Relaxed structures: RhNi2Cu2Al5

Shear strain was applied to RhNi2Cu2Al5 between [001] and [010]. The strain is the decrease of the right angle between them, in hundredths of a radian. Indices refer to the conventional cell of the ordered crystal (Cm). Only the atoms relaxed in the strained cells.

RhNi2Cu2Al5 (Cm), relaxed in PBEsol (VASP):
{"group": "Cm", "cell": {"a": 11.767, "b": 4.046, "c": 6.744, "beta": 123.09}, "sites": [["Al", "2a", 0.1294, 0.5, 0.2433], ["Al", "2a", 0.1656, 0, 0.864], ["Al", "2a", 0.3432, 0.5, 0.148], ["Al", "2a", 0.3643, 0, 0.7447], ["Al", "2a", 0.499, 0, 0.4938], ["Cu", "2a", 0.0003, 0, 0.9915], ["Cu", "2a", 0.3947, 0.5, 0.556], ["Ni", "2a", 0.2464, 0.5, 0.7321], ["Ni", "2a", 0.2583, 0, 0.2815], ["Rh", "2a", 0.0989, 0, 0.4452]]}

RhNi2Cu2Al5 (Cm), relaxed in r2SCAN (GPAW):
{"group": "Cm", "cell": {"a": 11.821, "b": 4.059, "c": 6.782, "beta": 123.22}, "sites": [["Al", "2a", 0.1305, 0.5, 0.2455], ["Al", "2a", 0.1669, 0, 0.8641], ["Al", "2a", 0.3419, 0.5, 0.1483], ["Al", "2a", 0.3635, 0, 0.7423], ["Al", "2a", 0.4987, 0, 0.4928], ["Cu", "2a", 0.0004, 0, 0.9913], ["Cu", "2a", 0.3952, 0.5, 0.557], ["Ni", "2a", 0.2467, 0.5, 0.7341], ["Ni", "2a", 0.2581, 0, 0.2803], ["Rh", "2a", 0.0981, 0, 0.4445]]}

RhNi2Cu2Al5 (Cm), +1.5% shear strain between [001] and [010], relaxed in PBEsol (VASP):
10
Lattice="-0.0303 -4.0464 0 -3.2012 1.999 -4.9268 3.5432 2.0497 -4.9321" pbc="T T T"
Al -0.522 2.017 -8.521
Ni 0.136 -0.005 -7.358
Al 1.561 2.029 -6.563
Rh -0.834 2.02 -5.903
Cu 3.454 -1.995 -4.935
Al 0.12 -0.003 -4.919
Cu 1.195 -2.016 -3.892
Al -1.225 -2.032 -3.383
Ni 0.237 0.008 -2.547
Al 0.793 -2.012 -1.276

RhNi2Cu2Al5 (Cm), +3% shear strain between [001] and [010], relaxed in PBEsol (VASP):
10
Lattice="-0.0606 -4.0464 0 -3.1861 1.9749 -4.9268 3.5583 2.0762 -4.9321" pbc="T T T"
Al -0.506 2.012 -8.52
Ni 0.136 -0.009 -7.358
Al 1.577 2.035 -6.562
Rh -0.819 2.017 -5.904
Cu 3.439 -1.966 -4.935
Al 0.12 -0.006 -4.919
Cu 1.18 -2.008 -3.892
Al -1.242 -2.04 -3.384
Ni 0.238 0.016 -2.547
Al 0.777 -2 -1.277

RhNi2Cu2Al5 (Cm), +4.5% shear strain between [001] and [010], relaxed in PBEsol (VASP):
10
Lattice="-0.0909 -4.0464 0.0001 -3.1709 1.9507 -4.9268 3.5735 2.1026 -4.9322" pbc="T T T"
Al -0.489 2.006 -8.519
Ni 0.135 -0.014 -7.358
Al 1.594 2.041 -6.56
Rh -0.802 2.014 -5.904
Cu 3.424 -1.937 -4.935
Al 0.12 -0.009 -4.92
Cu 1.164 -2.001 -3.891
Al -1.259 -2.049 -3.386
Ni 0.239 0.024 -2.547
Al 0.76 -1.989 -1.279

RhNi2Cu2Al5 (Cm), +4.5% shear strain between [001] and [010], relaxed in r2SCAN (GPAW):
10
Lattice="-0.0914 -4.0589 0 -3.1923 1.9567 -4.9441 3.5897 2.1091 -4.9444" pbc="T T T"
Al -0.509 2.011 -8.537
Ni 0.141 -0.013 -7.384
Al 1.59 2.051 -6.591
Rh -0.811 2.021 -5.914
Cu 3.436 -1.945 -4.949
Al 0.111 -0.008 -4.931
Cu 1.171 -2.006 -3.907
Al -1.258 -2.055 -3.384
Ni 0.232 0.022 -2.553
Al 0.771 -1.996 -1.293
